Relaxed structures: PdF4

Films of PdF4 were cut with (100) or (110) faces. Each has the bulk's composition, and bare surfaces. The in-plane lattice was held at the bulk's, and all atoms relaxed.

The (110) surface of PdF4 (I41md), 9.3 Å film, relaxed in PBEsol (GPAW):
20
Lattice="5.5086 -0.0103 0 -2.3389 4.9874 0 0 0 21.8887" pbc="T T F"
F 2.01 0.682 6.476
F 3.327 2.975 6.803
Pd 3.481 1.219 7.474
F 1.514 4.417 7.882
F -0.258 1.889 8.237
F -1.301 4.588 8.912
F 2.433 1.938 9.024
Pd 0.74 1.211 9.766
F 4.645 0.676 10.534
F 0.598 3.066 10.575
F 1.767 0.573 11.313
F 3.475 3.169 11.355
Pd -0.429 3.705 12.123
F 1.264 4.432 12.865
F -0.132 2.094 12.977
F -1.428 4.383 13.652
F 2.683 1.923 14.007
Pd 2.312 3.713 14.415
F 4.497 0.481 15.086
F 0.841 3.176 15.413
